Relaxed structures: TaNb3N4

A uniaxial stress strained TaNb3N4 along [11-20]. Positive strain is tensile. The atoms and the rest of the lattice relaxed, so that the only stress is the imposed one.

TaNb3N4 (P-6m2), relaxed in PBE (VASP):
{"group": "P-6m2", "cell": {"a": 2.979, "c": 11.164}, "sites": [["N", "2g", 0, 0, 0.1246], ["N", "2g", 0, 0, 0.3751], ["Nb", "1f", "2/3", "1/3", 0.5], ["Nb", "2h", "1/3", "2/3", 0.2507], ["Ta", "1e", "2/3", "1/3", 0]]}

TaNb3N4 (P-6m2), -1.6% uniaxial strain along [11-20], relaxed in PBE (VASP):
{"group": "Amm2", "cell": {"a": 11.198, "b": 2.931, "c": 5.185}, "sites": [["N", "4c", 0.1247, 0, 0.0001], ["N", "4c", 0.3751, 0, 0.9999], ["Nb", "2b", 0.5, 0, 0.3322], ["Nb", "4c", 0.2507, 0, 0.6677], ["Ta", "2a", 0, 0, 0.3324]]}

TaNb3N4 (P-6m2), -0.8% uniaxial strain along [11-20], relaxed in PBE (VASP):
{"group": "Amm2", "cell": {"a": 11.181, "b": 2.955, "c": 5.172}, "sites": [["N", "4c", 0.1246, 0, 0.0001], ["N", "4c", 0.3751, 0, 0.9999], ["Nb", "2b", 0.5, 0, 0.3328], ["Nb", "4c", 0.2507, 0, 0.6672], ["Ta", "2a", 0, 0, 0.3329]]}

TaNb3N4 (P-6m2), +0.8% uniaxial strain along [11-20], relaxed in PBE (VASP):
{"group": "Amm2", "cell": {"a": 11.147, "b": 3.003, "c": 5.148}, "sites": [["N", "4c", 0.1246, 0, 0.0001], ["N", "4c", 0.3751, 0, 0.9999], ["Nb", "2b", 0.5, 0, 0.6662], ["Nb", "4c", 0.2507, 0, 0.3338], ["Ta", "2a", 0, 0, 0.6663]]}

TaNb3N4 (P-6m2), +1.6% uniaxial strain along [11-20], relaxed in PBE (VASP):
{"group": "Amm2", "cell": {"a": 11.131, "b": 3.027, "c": 5.135}, "sites": [["N", "4c", 0.1245, 0, 0.0001], ["N", "4c", 0.3751, 0, 0.9999], ["Nb", "2b", 0.5, 0, 0.6657], ["Nb", "4c", 0.2507, 0, 0.3342], ["Ta", "2a", 0, 0, 0.6659]]}

TaNb3N4 (P-6m2), +1.6% uniaxial strain along [11-20], other dimensions held, relaxed in PBE (VASP):
{"group": "Amm2", "cell": {"a": 11.164, "b": 3.027, "c": 5.16}, "sites": [["N", "4c", 0.1245, 0, 0.0001], ["N", "4c", 0.3751, 0, 0.9999], ["Nb", "2b", 0.5, 0, 0.666], ["Nb", "4c", 0.2507, 0, 0.3339], ["Ta", "2a", 0, 0, 0.6662]]}
